Relaxed structures: Cd3Ga2GeO8

One point defect at a time was put into Cd3Ga2GeO8: O vacancy (site 7 of 8); Cd vacancy (site 3 of 3). The perfect cell has 28 atoms. Its lattice was held, and the atoms relaxed.

A neutral O vacancy (site 7 of 8) in Cd3Ga2GeO8 (Cm), 28-atom cell, relaxed in r2SCAN:
27
Lattice="0 6.4358 0 -0.7617 3.2179 5.8372 9.0365 -1.609 -0.1487" pbc="T T T"
Ge 0.027 0.235 0.027
O 8.219 3.336 0.232
O 3.207 -0.044 0.333
O 3.231 3.145 0.435
O 7.878 -0.188 0.523
Cd 5.739 -0.106 0.695
Cd 6.035 3.202 0.661
O 0.816 3.259 1.601
O 0.921 6.486 1.658
Ga 2.806 6.547 2.221
Ga 2.88 3.019 2.301
O 4.863 3.241 2.473
O 4.7 6.481 2.562
Cd -0.229 1.662 2.814
Cd 0.036 4.872 2.947
O 2.481 4.816 3.249
Cd 5.76 1.636 3.583
Cd 5.65 4.857 3.65
O 7.859 1.683 3.921
O 7.755 4.813 3.933
O 0.748 7.813 4.868
Ga 2.503 4.806 5.197
O 4.372 7.941 5.182
O 0.467 4.881 5.294
Ga 2.534 7.957 5.312
O 4.415 4.808 5.355
Ge -0.398 6.641 5.685

A neutral O vacancy (site 7 of 8) in Cd3Ga2GeO8 (Cm), 28-atom cell, relaxed in PBEsol:
27
Lattice="0 6.4487 0 -0.7499 3.2244 5.8388 9.0216 -1.6122 -0.1325" pbc="T T T"
O 3.22 0.001 0.346
O 8.055 -0.031 0.419
O 3.214 3.203 0.365
O 8.12 3.266 0.405
Cd 5.873 -0.052 0.647
Cd 5.938 3.255 0.654
O 0.885 3.19 1.7
O 0.917 6.497 1.707
Ga 2.841 3.114 2.248
Ga 2.842 6.539 2.234
O 4.784 3.212 2.48
O 4.77 6.473 2.498
Cd -0.193 1.611 2.896
Cd -0.004 4.848 2.932
O 2.514 4.832 3.225
Cd 5.724 1.624 3.579
Cd 5.658 4.836 3.601
O 7.806 1.639 3.924
O 7.763 4.818 3.934
O 0.529 4.848 5.242
Ga 2.534 4.834 5.179
O 0.558 8.03 5.154
O 4.363 8.036 5.197
O 4.446 4.84 5.325
Ga 2.479 8.044 5.258
Ge -0.592 3.279 5.823
Ge -0.535 6.453 5.792

A neutral O vacancy (site 7 of 8) in Cd3Ga2GeO8 (Cm), 28-atom cell, relaxed in r2SCAN+rVV10:
27
Lattice="0 6.4037 0 -0.7792 3.2018 5.8214 9.0203 -1.6009 -0.1776" pbc="T T T"
Ge 0.046 0.21 0
O 8.18 3.302 0.202
O 3.205 -0.039 0.333
O 7.893 -0.152 0.429
O 3.22 3.135 0.416
Cd 5.755 -0.112 0.703
Cd 6.012 3.189 0.673
O 0.827 3.229 1.599
O 0.912 6.449 1.639
Ga 2.799 6.52 2.215
Ga 2.853 3.017 2.279
O 4.821 3.23 2.466
O 4.692 6.449 2.548
Cd -0.239 1.641 2.795
Cd 0.021 4.841 2.919
O 2.469 4.793 3.231
Cd 5.732 1.637 3.577
Cd 5.631 4.833 3.647
O 7.829 1.663 3.856
O 7.735 4.785 3.863
O 0.691 7.819 4.894
Ga 2.49 4.781 5.173
O 4.345 7.906 5.167
O 4.397 4.778 5.343
O 0.46 4.851 5.257
Ga 2.503 7.927 5.274
Ge -0.432 6.581 5.667

A neutral Cd vacancy (site 3 of 3) in Cd3Ga2GeO8 (Cm), 28-atom cell, spin-polarized, relaxed in r2SCAN:
27
Lattice="0 6.4358 0 -0.7617 3.2179 5.8372 9.0365 -1.609 -0.1487" pbc="T T T"
Ge 0.099 3.441 0.075
O 3.233 -0.071 0.332
O 8.146 0.19 0.331
O 3.204 3.156 0.261
O 8.033 3.199 0.507
Cd 5.996 -0.041 0.672
Cd 5.876 3.143 0.652
O 0.915 3.243 1.657
O 0.868 6.468 1.664
Ga 2.777 3.201 2.157
Ga 2.774 6.46 2.18
O 4.781 6.488 2.437
O 4.728 3.263 2.454
Cd -0.061 4.851 2.942
O 2.603 1.612 3.225
O 2.548 4.843 3.174
Cd 5.675 4.895 3.536
Cd 5.613 1.666 3.58
O 7.663 1.683 4.116
O 7.717 4.691 4.096
O 0.63 4.63 5.098
Ga 2.545 4.749 5.126
Ga 2.496 8 5.138
O 0.479 8.053 5.247
O 4.437 4.736 5.252
O 4.425 8.014 5.327
Ge -0.351 3.238 5.778

A neutral Cd vacancy (site 3 of 3) in Cd3Ga2GeO8 (Cm), 28-atom cell, spin-polarized, relaxed in PBEsol:
27
Lattice="0 6.4487 0 -0.7499 3.2244 5.8388 9.0216 -1.6122 -0.1325" pbc="T T T"
O 3.207 -0.01 0.317
O 3.225 3.232 0.312
O 8.105 0.004 0.363
O 8.061 3.216 0.428
Cd 5.978 -0.007 0.684
Cd 5.906 3.23 0.666
O 0.89 3.259 1.684
O 0.873 6.412 1.685
Ga 2.793 3.216 2.192
Ga 2.778 6.458 2.187
O 4.76 3.241 2.484
O 4.764 6.438 2.456
Cd -0.096 4.83 2.939
O 2.587 1.609 3.214
O 2.512 4.84 3.222
Cd 5.662 1.601 3.573
Cd 5.696 4.855 3.583
O 7.731 1.686 4.011
O 7.758 4.769 4.004
Ga 2.494 8.063 5.139
O 0.558 4.832 5.239
Ga 2.528 4.832 5.172
O 4.444 4.817 5.3
O 0.507 8.063 5.262
O 4.431 8.08 5.299
Ge -0.537 3.213 5.824
Ge -0.539 6.462 5.829

A neutral Cd vacancy (site 3 of 3) in Cd3Ga2GeO8 (Cm), 28-atom cell, spin-polarized, relaxed in r2SCAN+rVV10:
27
Lattice="0 6.4037 0 -0.7792 3.2018 5.8214 9.0203 -1.6009 -0.1776" pbc="T T T"
O 3.196 -0.018 0.313
O 8.089 0.076 0.295
O 3.206 3.2 0.3
O 8.08 3.184 0.308
Cd 5.951 0.001 0.704
Cd 5.933 3.193 0.68
O 0.848 6.392 1.648
O 0.879 3.216 1.65
Ga 2.775 3.189 2.17
Ga 2.747 6.417 2.171
O 4.721 6.395 2.449
O 4.73 3.227 2.456
Cd -0.096 4.791 2.904
O 2.582 1.6 3.204
O 2.481 4.805 3.201
Cd 5.61 1.6 3.568
Cd 5.66 4.827 3.575
O 7.734 4.702 3.933
O 7.689 1.705 3.966
Ga 2.499 4.791 5.146
Ga 2.488 7.999 5.118
O 0.535 4.775 5.206
O 0.505 7.998 5.197
O 4.402 4.785 5.278
O 4.408 8.014 5.305
Ge -0.48 3.144 5.753
Ge -0.535 6.454 5.779
